Relaxed structures: BaVCoP2

Hydrostatic pressure was applied to BaVCoP2. The atoms and the lattice relaxed at each pressure.

BaVCoP2 (I-4m2), spin-polarized, relaxed in r2SCAN (VASP):
{"group": "I-4m2", "cell": {"a": 3.861, "c": 12.929}, "sites": [["Ba", "2a", 0, 0, 0], ["Co", "2d", 0, 0.5, 0.75], ["P", "4e", 0, 0, 0.3483], ["V", "2c", 0, 0.5, 0.25]]}

BaVCoP2 (I-4m2), at 1.5 GPa, spin-polarized, relaxed in r2SCAN (VASP):
{"group": "I-4m2", "cell": {"a": 3.84, "c": 12.836}, "sites": [["Ba", "2a", 0, 0, 0], ["Co", "2d", 0, 0.5, 0.75], ["P", "4e", 0, 0, 0.3492], ["V", "2c", 0, 0.5, 0.25]]}

BaVCoP2 (I-4m2), at 1.5 GPa, spin-polarized, relaxed in PBEsol (VASP):
{"group": "I-4m2", "cell": {"a": 3.794, "c": 12.495}, "sites": [["Ba", "2a", 0, 0, 0], ["Co", "2d", 0, 0.5, 0.75], ["P", "4e", 0, 0, 0.3507], ["V", "2c", 0, 0.5, 0.25]]}

BaVCoP2 (I-4m2), at 3 GPa, spin-polarized, relaxed in r2SCAN (VASP):
{"group": "I-4m2", "cell": {"a": 3.822, "c": 12.745}, "sites": [["Ba", "2a", 0, 0, 0], ["Co", "2d", 0, 0.5, 0.75], ["P", "4e", 0, 0, 0.35], ["V", "2c", 0, 0.5, 0.25]]}

BaVCoP2 (I-4m2), at 3 GPa, spin-polarized, relaxed in PBEsol (VASP):
{"group": "I-4m2", "cell": {"a": 3.777, "c": 12.406}, "sites": [["Ba", "2a", 0, 0, 0], ["Co", "2d", 0, 0.5, 0.75], ["P", "4e", 0, 0, 0.3517], ["V", "2c", 0, 0.5, 0.25]]}

BaVCoP2 (I-4m2), at 6 GPa, spin-polarized, relaxed in r2SCAN (VASP):
{"group": "I-4m2", "cell": {"a": 3.789, "c": 12.576}, "sites": [["Ba", "2a", 0, 0, 0], ["Co", "2d", 0, 0.5, 0.75], ["P", "4e", 0, 0, 0.3513], ["V", "2c", 0, 0.5, 0.25]]}

BaVCoP2 (I-4m2), at 6 GPa, spin-polarized, relaxed in PBEsol (VASP):
{"group": "I-4m2", "cell": {"a": 3.748, "c": 12.243}, "sites": [["Ba", "2a", 0, 0, 0], ["Co", "2d", 0, 0.5, 0.75], ["P", "4e", 0, 0, 0.3534], ["V", "2c", 0, 0.5, 0.25]]}
